Relaxed structures from a DFT study of B on Se's site in GeSe2 (I-42d)

They can include metastable forms and reference structures, such as a clean host or a free molecule. Learned potentials proposed many of the starting structures, and made any amorphous part.

A periodic cell (BGe16Se31, charge -2, atomic moments summing to 0.7 μB), relaxed in r2SCAN+rVV10:
48
Lattice="-11.5864 0 0 0 -11.5864 0 -5.7932 -5.7932 9.6418" pbc="T T T"
Ge -5.848 -11.462 0.052
Ge -11.584 -11.294 0.164
Ge -5.753 -6.09 0.449
Se -4.316 -4.142 0.95
Se -1.417 -1.498 0.979
Se -8.258 -7.77 1.127
Se -10.06 -4.431 1.071
Se -1.088 -7.539 1.224
Se -7.266 -1.435 1.152
Se -4.696 -9.963 1.427
Ge -11.232 -9.362 1.89
Ge -11.597 -2.982 2.177
Ge -5.735 -2.868 2.289
Ge -6.255 -8.375 2.485
B -9.371 -8.636 2.566
Se -10.192 -13.128 3.429
Se -13.039 -4.407 3.417
Se -12.826 -10.259 3.497
Se -8.163 -10.057 3.502
Se -4.064 -7.203 3.506
Se -7.186 -4.341 3.49
Se -4.341 -13.036 3.588
Se -10.126 -7.292 3.933
Ge -14.222 -8.656 4.629
Ge -8.677 -2.903 4.664
Ge -2.845 -2.944 4.667
Ge -8.886 -8.693 5.331
Se -7.335 -12.906 5.795
Se -12.96 -13.133 5.895
Se -4.087 -10.097 5.885
Se -4.274 -4.384 5.901
Se -10.076 -4.344 5.923
Se -12.897 -7.281 6.082
Se -7.181 -7.358 6.305
Se -10.296 -10.098 6.577
Ge -14.383 -11.677 7.142
Ge -14.428 -5.812 7.145
Ge -8.629 -5.705 7.248
Ge -8.772 -11.749 7.358
Se -16.057 -13.127 8.045
Se -13 -15.916 8.3
Se -7.274 -15.79 8.41
Se -12.97 -10.466 8.549
Se -7.205 -10.343 8.48
Se -10.086 -7.059 8.531
Se -15.916 -6.988 8.548
Se -10.008 -13.197 8.662
Ge -17.258 -11.778 9.563

A periodic cell (BGe16Se31, charge -1), relaxed in HSE06:
48
Lattice="-11.5864 0 0 0 -11.5864 0 -5.7932 -5.7932 9.6418" pbc="T T T"
Ge -5.65 -5.814 0.028
Ge -5.808 -11.573 0.078
Ge -11.519 -5.812 0.089
Se -1.728 -1.695 0.644
Se -1.26 -7.407 1.246
Se -7.123 -7.23 1.235
Se -4.222 -4.331 1.184
Se -4.335 -10.17 1.285
Se -10.18 -4.221 1.268
Se -7.159 -1.513 1.293
B -11.118 -10.849 1.708
Ge -11.715 -2.582 2.092
Ge -11.467 -8.935 2.449
Ge -5.754 -8.698 2.475
Ge -5.684 -2.968 2.463
Se -10.579 -12.172 2.973
Se -4.251 -13.01 3.571
Se -10.049 -7.425 3.559
Se -12.78 -4.034 3.634
Se -7.161 -10.183 3.656
Se -4.384 -7.218 3.7
Se -13.094 -10.078 3.796
Se -6.979 -4.385 3.758
Ge -8.798 -2.839 4.378
Ge -14.417 -14.389 4.83
Ge -8.621 -8.775 4.87
Ge -14.507 -8.59 4.939
Se -10.086 -4.423 5.78
Se -7.27 -13.204 5.934
Se -4.256 -4.28 6.008
Se -12.996 -13.042 6.144
Se -10.038 -10.215 6.091
Se -7.272 -7.31 6.12
Se -13.046 -7.147 6.107
Se -4.28 -10.088 6.185
Ge -8.763 -5.747 7.118
Ge -8.584 -11.768 7.171
Ge -14.383 -11.538 7.323
Ge -14.479 -5.697 7.312
Se -7.301 -15.882 8.278
Se -10.09 -13.095 8.44
Se -7.213 -10.314 8.445
Se -10.225 -7.154 8.386
Se -15.998 -7.105 8.428
Se -12.906 -10.14 8.514
Se -13.11 -15.895 8.64
Se -15.784 -12.978 8.567
Ge -6.05 -5.788 9.576

A periodic cell (BGe16Se31, charge -2, net moment 1 μB), relaxed in HSE06:
48
Lattice="-11.5864 0 0 0 -11.5864 0 -5.7932 -5.7932 9.6418" pbc="T T T"
Ge -11.445 -6.227 0.033
Ge -11.525 -11.434 0.085
B -10.882 -9.686 0.928
Se -4.335 -10.092 1.121
Se -7.15 -7.116 1.138
Se -10.15 -4.436 1.115
Se -7.151 -1.41 1.147
Se -1.366 -1.439 1.141
Se -4.262 -4.292 1.166
Se -1.552 -7.054 1.543
Ge -5.796 -8.659 2.318
Ge -11.548 -2.96 2.301
Ge -5.693 -2.84 2.349
Ge -11.769 -8.719 2.48
Se -7.345 -10.086 3.397
Se -10.14 -13.074 3.533
Se -7.184 -4.271 3.508
Se -4.315 -12.996 3.61
Se -4.364 -7.291 3.594
Se -13.036 -4.252 3.597
Se -10.246 -7.296 3.675
Se -13.094 -10.163 3.792
Ge -8.692 -8.678 4.748
Ge -8.634 -2.865 4.733
Ge -14.408 -14.365 4.855
Ge -2.997 -8.73 4.915
Se -7.224 -13.009 5.949
Se -10.069 -4.347 5.898
Se -4.302 -4.301 5.922
Se -10.04 -10.163 5.996
Se -7.226 -7.286 5.977
Se -13.117 -7.205 5.997
Se -13.185 -12.895 6.149
Se -4.418 -10.027 6.197
Ge -8.663 -5.805 7.132
Ge -8.612 -11.581 7.236
Ge -14.481 -5.703 7.2
Ge -14.777 -11.631 7.632
Se -7.243 -15.977 8.337
Se -12.915 -15.899 8.318
Se -12.914 -10.105 8.26
Se -10.131 -7.219 8.33
Se -10.097 -12.99 8.412
Se -7.078 -10.357 8.483
Se -15.867 -7.069 8.516
Se -15.79 -14.309 9.428
Ge -11.524 -11.464 9.539
Ge -11.534 -5.769 9.555

A periodic cell (BGe16Se31, charge -3), relaxed in HSE06:
48
Lattice="-11.5864 0 0 0 -11.5864 0 -5.7932 -5.7932 9.6418" pbc="T T T"
Ge -5.563 -11.544 0.032
Ge -0.026 -5.803 0.038
Ge -5.73 -5.874 0.111
Ge -11.468 -11.417 0.215
Se -4.242 -10.064 1.194
Se -10.146 -4.366 1.22
Se -4.247 -4.34 1.175
Se -1.359 -1.451 1.212
Se -7.028 -1.416 1.243
Se -1.445 -7.163 1.295
B -10.533 -10.051 1.434
Se -7.073 -7.291 1.351
Se -8.735 -10.147 1.755
Ge -11.552 -2.905 2.424
Ge -5.651 -2.914 2.403
Ge -11.544 -8.624 2.483
Ge -5.856 -8.97 2.789
Se -10.077 -13.105 3.628
Se -4.203 -7.273 3.585
Se -7.128 -4.318 3.608
Se -4.248 -13.077 3.67
Se -13.036 -10.063 3.688
Se -12.944 -4.325 3.711
Se -10.196 -7.301 3.848
Ge -8.504 -8.976 4.513
Ge -8.555 -14.465 4.825
Ge -14.401 -14.488 4.899
Ge -14.445 -8.633 4.887
Se -7.221 -12.871 5.934
Se -7.209 -7.238 5.963
Se -13.019 -12.993 6.092
Se -10.148 -10.126 6.083
Se -12.994 -7.259 6.15
Se -4.221 -4.357 6.101
Se -9.927 -4.297 6.09
Se -4.276 -10.082 6.159
Ge -8.758 -11.559 7.214
Ge -8.463 -5.809 7.234
Ge -14.441 -11.559 7.333
Ge -14.367 -5.773 7.346
Se -12.787 -15.944 8.36
Se -7.202 -10.184 8.396
Se -10.008 -7.194 8.391
Se -7.161 -15.905 8.548
Se -15.91 -13.007 8.492
Se -10.022 -13.045 8.545
Se -12.936 -10.182 8.525
Se -15.826 -7.086 8.629

A periodic cell (BGe16Se31, charge -1), relaxed in DD-RSH-CAM:
48
Lattice="-11.5864 0 0 0 -11.5864 0 -5.7932 -5.7932 9.6418" pbc="T T T"
Ge -5.652 -5.814 0.028
Ge -5.809 -11.576 0.077
Ge -11.52 -5.814 0.09
Se -1.724 -1.702 0.645
Se -1.255 -7.41 1.245
Se -7.119 -7.231 1.234
Se -4.228 -4.33 1.181
Se -4.342 -10.17 1.281
Se -10.187 -4.219 1.263
Se -7.155 -1.513 1.295
B -11.121 -10.848 1.705
Ge -11.711 -2.58 2.095
Ge -11.468 -8.933 2.456
Ge -5.753 -8.698 2.474
Ge -5.682 -2.967 2.462
Se -10.581 -12.173 2.968
Se -4.251 -13.014 3.573
Se -10.047 -7.427 3.563
Se -12.777 -4.026 3.636
Se -7.159 -10.176 3.657
Se -4.386 -7.223 3.704
Se -13.092 -10.075 3.801
Se -6.978 -4.378 3.756
Ge -8.799 -2.841 4.382
Ge -14.416 -14.39 4.829
Ge -8.621 -8.776 4.871
Ge -14.508 -8.592 4.94
Se -10.083 -4.426 5.781
Se -7.276 -13.204 5.936
Se -4.25 -4.281 6.007
Se -13.003 -13.038 6.141
Se -10.034 -10.219 6.088
Se -7.278 -7.309 6.118
Se -13.053 -7.148 6.106
Se -4.277 -10.088 6.187
Ge -8.763 -5.748 7.12
Ge -8.583 -11.765 7.173
Ge -14.383 -11.536 7.323
Ge -14.478 -5.697 7.311
Se -7.303 -15.886 8.278
Se -10.089 -13.087 8.441
Se -7.213 -10.317 8.449
Se -15.997 -7.102 8.424
Se -10.223 -7.15 8.388
Se -12.906 -10.144 8.515
Se -13.108 -15.9 8.638
Se -15.781 -12.971 8.567
Ge -6.054 -5.795 9.57

A periodic cell (BGe16Se31, charge -2, net moment 1 μB), relaxed in DD-RSH-CAM:
48
Lattice="-11.5864 0 0 0 -11.5864 0 -5.7932 -5.7932 9.6418" pbc="T T T"
Ge -11.471 -6.223 0.037
Ge -11.526 -11.423 0.073
B -10.873 -9.668 0.915
Se -4.343 -10.091 1.128
Se -7.146 -7.127 1.142
Se -10.161 -4.442 1.102
Se -7.143 -1.422 1.146
Se -1.346 -1.443 1.131
Se -4.266 -4.296 1.166
Se -1.547 -7.058 1.559
Ge -5.793 -8.658 2.33
Ge -11.542 -2.961 2.296
Ge -5.693 -2.847 2.353
Ge -11.761 -8.724 2.488
Se -7.337 -10.085 3.407
Se -10.133 -13.081 3.526
Se -7.182 -4.27 3.518
Se -4.321 -12.991 3.599
Se -4.361 -7.294 3.606
Se -13.036 -4.24 3.593
Se -10.23 -7.309 3.681
Se -13.09 -10.161 3.796
Ge -8.636 -2.869 4.734
Ge -14.407 -14.352 4.84
Ge -8.688 -8.691 4.758
Ge -2.991 -8.731 4.918
Se -7.224 -13.02 5.95
Se -10.065 -4.353 5.891
Se -4.276 -4.301 5.91
Se -10.043 -10.175 5.992
Se -7.238 -7.288 5.986
Se -13.122 -7.192 5.989
Se -13.182 -12.887 6.129
Se -4.408 -10.025 6.198
Ge -8.67 -5.806 7.135
Ge -8.616 -11.591 7.228
Ge -14.478 -5.702 7.205
Ge -14.764 -11.631 7.625
Se -7.259 -15.975 8.336
Se -12.925 -15.9 8.339
Se -12.907 -10.111 8.271
Se -10.141 -7.211 8.333
Se -10.092 -12.983 8.424
Se -7.089 -10.363 8.474
Se -15.875 -7.065 8.509
Se -15.827 -14.264 9.41
Ge -11.526 -11.47 9.549
Ge -11.537 -5.767 9.563

A periodic cell (BGe16Se31, charge -3), relaxed in DD-RSH-CAM:
48
Lattice="-11.5864 0 0 0 -11.5864 0 -5.7932 -5.7932 9.6418" pbc="T T T"
Ge -5.566 -11.541 0.036
Ge -0.027 -5.803 0.033
Ge -5.718 -5.873 0.117
Ge -11.464 -11.427 0.218
Se -4.238 -10.074 1.203
Se -10.149 -4.369 1.219
Se -4.236 -4.339 1.182
Se -1.358 -1.451 1.221
Se -7.033 -1.421 1.234
Se -7.081 -7.282 1.341
Se -1.444 -7.161 1.292
B -10.539 -10.055 1.44
Se -8.73 -10.134 1.764
Ge -11.549 -2.906 2.424
Ge -5.651 -2.914 2.393
Ge -11.546 -8.62 2.484
Ge -5.857 -8.958 2.779
Se -10.072 -13.102 3.618
Se -4.199 -7.278 3.582
Se -7.129 -4.311 3.601
Se -4.248 -13.086 3.666
Se -13.037 -10.053 3.692
Se -12.95 -4.318 3.707
Se -10.199 -7.303 3.85
Ge -8.506 -8.975 4.511
Ge -8.561 -14.47 4.821
Ge -14.403 -14.488 4.905
Ge -14.442 -8.624 4.895
Se -7.23 -12.88 5.936
Se -7.215 -7.25 5.979
Se -13.014 -12.995 6.093
Se -10.152 -10.122 6.082
Se -4.225 -4.351 6.11
Se -9.928 -4.29 6.101
Se -4.278 -10.079 6.152
Se -12.986 -7.267 6.166
Ge -8.761 -11.557 7.208
Ge -8.461 -5.804 7.235
Ge -14.445 -11.561 7.321
Ge -14.366 -5.772 7.341
Se -12.789 -15.948 8.358
Se -7.202 -10.187 8.388
Se -10.003 -7.184 8.396
Se -15.905 -13.003 8.494
Se -10.024 -13.045 8.535
Se -12.936 -10.206 8.523
Se -7.154 -15.913 8.554
Se -15.822 -7.086 8.624

A periodic cell (BGe16Se31, charge -2, atomic moments summing to 0.6 μB), relaxed in r2SCAN+rVV10:
48
Lattice="-11.5864 0 0 0 -11.5864 0 -5.7932 -5.7932 9.6418" pbc="T T T"
Ge -5.797 -11.621 0.086
Ge -5.706 -5.831 0.06
Ge -11.54 -5.72 0.084
Se -1.574 -1.623 0.88
Se -1.351 -7.282 1.21
Se -4.333 -10.206 1.305
Se -7.17 -7.274 1.258
Se -4.261 -4.393 1.261
Se -10.159 -4.246 1.292
Se -7.164 -1.577 1.269
B -10.859 -10.612 1.505
Ge -11.506 -8.833 2.315
Ge -11.502 -2.496 2.403
Ge -5.737 -8.696 2.493
Ge -5.721 -2.993 2.524
Se -10.02 -11.801 2.668
Se -10.086 -7.378 3.543
Se -12.964 -4.195 3.541
Se -4.3 -13.038 3.656
Se -7.132 -10.171 3.705
Se -13.035 -10.099 3.699
Se -4.316 -7.226 3.685
Se -7.101 -4.376 3.785
Ge -8.94 -2.827 4.455
Ge -8.706 -8.784 4.843
Ge -14.416 -2.901 4.821
Ge -14.46 -8.667 4.896
Se -7.346 -13.154 5.948
Se -10.192 -4.454 5.858
Se -12.969 -13.083 6.086
Se -10.123 -10.199 6.117
Se -4.272 -10.17 6.117
Se -7.325 -7.329 6.083
Se -13.023 -7.205 6.084
Se -4.271 -4.304 6.078
Ge -8.79 -5.767 7.148
Ge -8.627 -11.702 7.216
Ge -14.394 -11.617 7.293
Ge -14.484 -5.787 7.307
Se -7.325 -15.895 8.283
Se -7.256 -10.205 8.447
Se -16.014 -7.191 8.39
Se -10.188 -7.227 8.442
Se -10.101 -13.091 8.482
Se -15.878 -12.993 8.52
Se -12.963 -10.178 8.514
Se -13.121 -15.956 8.645
Ge -5.978 -5.759 9.58
